Relaxed structures: HfPt2Ag

In HfPt2Ag, every Hf atom was replaced by Ti, Zr or Ta. Each began in the structure of HfPt2Ag, and the atoms and the lattice relaxed within its symmetry.

HfPt2Ag (I4/mmm), relaxed in PBEsol (our DFT code):
{"group": "I4/mmm", "cell": {"a": 4.062, "c": 7.881}, "sites": [["Ag", "2b", 0, 0, 0.5], ["Hf", "2a", 0, 0, 0], ["Pt", "4d", 0, 0.5, 0.25]]}

HfPt2Ag (I4/mmm), relaxed in AM05 (VASP):
{"group": "I4/mmm", "cell": {"a": 4.05, "c": 7.856}, "sites": [["Ag", "2b", 0, 0, 0.5], ["Hf", "2a", 0, 0, 0], ["Pt", "4d", 0, 0.5, 0.25]]}

HfPt2Ag (I4/mmm), relaxed in LAK (VASP):
{"group": "I4/mmm", "cell": {"a": 4.179, "c": 7.924}, "sites": [["Ag", "2b", 0, 0, 0.5], ["Hf", "2a", 0, 0, 0], ["Pt", "4d", 0, 0.5, 0.25]]}

HfPt2Ag (I4/mmm), relaxed in HSE06 (our DFT code):
{"group": "I4/mmm", "cell": {"a": 4.103, "c": 7.874}, "sites": [["Ag", "2b", 0, 0, 0.5], ["Hf", "2a", 0, 0, 0], ["Pt", "4d", 0, 0.5, 0.25]]}

HfPt2Ag (I4/mmm), relaxed in HSEsol (our DFT code):
{"group": "I4/mmm", "cell": {"a": 4.062, "c": 7.826}, "sites": [["Ag", "2b", 0, 0, 0.5], ["Hf", "2a", 0, 0, 0], ["Pt", "4d", 0, 0.5, 0.25]]}

TiPt2Ag (I4/mmm), relaxed in PBEsol (our DFT code):
{"group": "I4/mmm", "cell": {"a": 3.969, "c": 7.693}, "sites": [["Ag", "2b", 0, 0, 0.5], ["Pt", "4d", 0, 0.5, 0.25], ["Ti", "2a", 0, 0, 0]]}

TiPt2Ag (I4/mmm), relaxed in LAK (VASP):
{"group": "I4/mmm", "cell": {"a": 4.093, "c": 7.74}, "sites": [["Ag", "2b", 0, 0, 0.5], ["Pt", "4d", 0, 0.5, 0.25], ["Ti", "2a", 0, 0, 0]]}

TiPt2Ag (I4/mmm), relaxed in HSE06 (our DFT code):
{"group": "I4/mmm", "cell": {"a": 4.002, "c": 7.671}, "sites": [["Ag", "2b", 0, 0, 0.5], ["Pt", "4d", 0, 0.5, 0.25], ["Ti", "2a", 0, 0, 0]]}

TiPt2Ag (I4/mmm), relaxed in HSEsol (our DFT code):
{"group": "I4/mmm", "cell": {"a": 3.965, "c": 7.617}, "sites": [["Ag", "2b", 0, 0, 0.5], ["Pt", "4d", 0, 0.5, 0.25], ["Ti", "2a", 0, 0, 0]]}

ZrPt2Ag (I4/mmm), relaxed in LAK (VASP):
{"group": "I4/mmm", "cell": {"a": 4.204, "c": 8.002}, "sites": [["Ag", "2b", 0, 0, 0.5], ["Pt", "4d", 0, 0.5, 0.25], ["Zr", "2a", 0, 0, 0]]}

ZrPt2Ag (I4/mmm), relaxed in HSEsol (our DFT code):
{"group": "I4/mmm", "cell": {"a": 4.06, "c": 7.9}, "sites": [["Ag", "2b", 0, 0, 0.5], ["Pt", "4d", 0, 0.5, 0.25], ["Zr", "2a", 0, 0, 0]]}

TaPt2Ag (I4/mmm), relaxed in PBEsol (our DFT code):
{"group": "I4/mmm", "cell": {"a": 3.994, "c": 7.833}, "sites": [["Ag", "2b", 0, 0, 0.5], ["Pt", "4d", 0, 0.5, 0.25], ["Ta", "2a", 0, 0, 0]]}

TaPt2Ag (I4/mmm), relaxed in AM05 (VASP):
{"group": "I4/mmm", "cell": {"a": 3.984, "c": 7.821}, "sites": [["Ag", "2b", 0, 0, 0.5], ["Pt", "4d", 0, 0.5, 0.25], ["Ta", "2a", 0, 0, 0]]}

TaPt2Ag (I4/mmm), relaxed in LAK (VASP):
{"group": "I4/mmm", "cell": {"a": 4.116, "c": 7.855}, "sites": [["Ag", "2b", 0, 0, 0.5], ["Pt", "4d", 0, 0.5, 0.25], ["Ta", "2a", 0, 0, 0]]}

TaPt2Ag (I4/mmm), relaxed in HSE06 (our DFT code):
{"group": "I4/mmm", "cell": {"a": 4.026, "c": 7.804}, "sites": [["Ag", "2b", 0, 0, 0.5], ["Pt", "4d", 0, 0.5, 0.25], ["Ta", "2a", 0, 0, 0]]}

TaPt2Ag (I4/mmm), relaxed in HSEsol (our DFT code):
{"group": "I4/mmm", "cell": {"a": 3.991, "c": 7.763}, "sites": [["Ag", "2b", 0, 0, 0.5], ["Pt", "4d", 0, 0.5, 0.25], ["Ta", "2a", 0, 0, 0]]}

TaPt2Ag (I4/mmm), held on the lattice of HfPt2Ag, relaxed in r2SCAN (our DFT code):
{"group": "I4/mmm", "cell": {"a": 4.098, "c": 7.89}, "sites": [["Ag", "2b", 0, 0, 0.5], ["Pt", "4d", 0, 0.5, 0.25], ["Ta", "2a", 0, 0, 0]]}

TaPt2Ag (I4/mmm), held on the lattice of HfPt2Ag, relaxed in PBEsol (our DFT code):
{"group": "I4/mmm", "cell": {"a": 4.062, "c": 7.881}, "sites": [["Ag", "2b", 0, 0, 0.5], ["Pt", "4d", 0, 0.5, 0.25], ["Ta", "2a", 0, 0, 0]]}

TaPt2Ag (I4/mmm), held on the lattice of HfPt2Ag, relaxed in LAK (VASP):
{"group": "I4/mmm", "cell": {"a": 4.179, "c": 7.924}, "sites": [["Ag", "2b", 0, 0, 0.5], ["Pt", "4d", 0, 0.5, 0.25], ["Ta", "2a", 0, 0, 0]]}

TaPt2Ag (I4/mmm), held on the lattice of HfPt2Ag, relaxed in HSE06 (our DFT code):
{"group": "I4/mmm", "cell": {"a": 4.103, "c": 7.874}, "sites": [["Ag", "2b", 0, 0, 0.5], ["Pt", "4d", 0, 0.5, 0.25], ["Ta", "2a", 0, 0, 0]]}

TaPt2Ag (I4/mmm), held on the lattice of HfPt2Ag, relaxed in HSEsol (our DFT code):
{"group": "I4/mmm", "cell": {"a": 4.062, "c": 7.826}, "sites": [["Ag", "2b", 0, 0, 0.5], ["Pt", "4d", 0, 0.5, 0.25], ["Ta", "2a", 0, 0, 0]]}
